Relaxed structures: TiVO4

Films of TiVO4 with (010) faces were cut to different thicknesses. Each has the bulk's composition, and bare surfaces. Indices refer to the conventional cell of the ordered crystal (Cmmm). On the tetragonal axes of the simpler crystal in which Ti and V aren't told apart, (010) is of the type {110}. The in-plane lattice was held at the bulk's, and all atoms relaxed.

TiVO4 (Cmmm), spin-polarized, relaxed in LDA:
{"group": "Cmmm", "cell": {"a": 6.375, "b": 6.436, "c": 2.849}, "sites": [["O", "4g", 0.2006, 0.5, 0], ["O", "4j", 0, 0.1939, 0.5], ["Ti", "2c", 0, 0.5, 0.5], ["V", "2a", 0, 0, 0]]}

The (010) surface of TiVO4 (Cmmm), 6.4 Å film, spin-polarized, relaxed in LDA:
12
Lattice="2.8487 0 0 0 6.3753 0 0 0 18.7143" pbc="T T F"
O 1.424 3.188 6.459
V 0 3.188 7.474
O 0 1.233 7.633
O 0 5.142 7.633
Ti 1.424 0 8.019
O 1.424 3.188 8.911
O 1.424 0 9.804
Ti 1.424 3.188 10.696
O 0 1.954 11.082
O 0 4.421 11.082
V 0 0 11.241
O 1.424 0 12.256

The (010) surface of TiVO4 (Cmmm), 9.7 Å film, spin-polarized, relaxed in LDA:
18
Lattice="2.8487 0 0 0 6.3753 0 0 0 21.9326" pbc="T T F"
O 1.424 3.188 6.574
O 0 1.229 7.57
V 0 3.188 7.619
O 0 5.146 7.57
Ti 1.424 0 7.881
O 1.424 3.188 8.99
O 1.424 0 9.678
V 0 0 10.966
O 0 1.893 10.966
Ti 1.424 3.188 10.966
O 0 4.482 10.966
O 1.424 0 12.254
O 1.424 3.188 12.943
Ti 1.424 0 14.052
V 0 3.188 14.314
O 0 1.229 14.363
O 0 5.146 14.363
O 1.424 3.188 15.358

The (010) surface of TiVO4 (Cmmm), 12.9 Å film, spin-polarized, relaxed in LDA:
24
Lattice="2.8487 0 0 0 6.3753 0 0 0 25.1509" pbc="T T F"
O 1.424 3.188 6.478
V 0 3.188 7.511
O 0 1.231 7.581
O 0 5.145 7.581
Ti 1.424 0 7.946
O 1.424 3.188 8.905
O 1.424 0 9.731
Ti 1.424 3.188 10.777
O 0 1.905 10.926
O 0 4.47 10.926
V 0 0 11.099
O 1.424 0 12.273
O 1.424 3.188 12.878
V 0 3.188 14.052
O 0 1.283 14.225
O 0 5.092 14.225
Ti 1.424 0 14.374
O 1.424 3.188 15.42
O 1.424 0 16.246
Ti 1.424 3.188 17.205
V 0 0 17.64
O 0 1.957 17.57
O 0 4.418 17.57
O 1.424 0 18.673
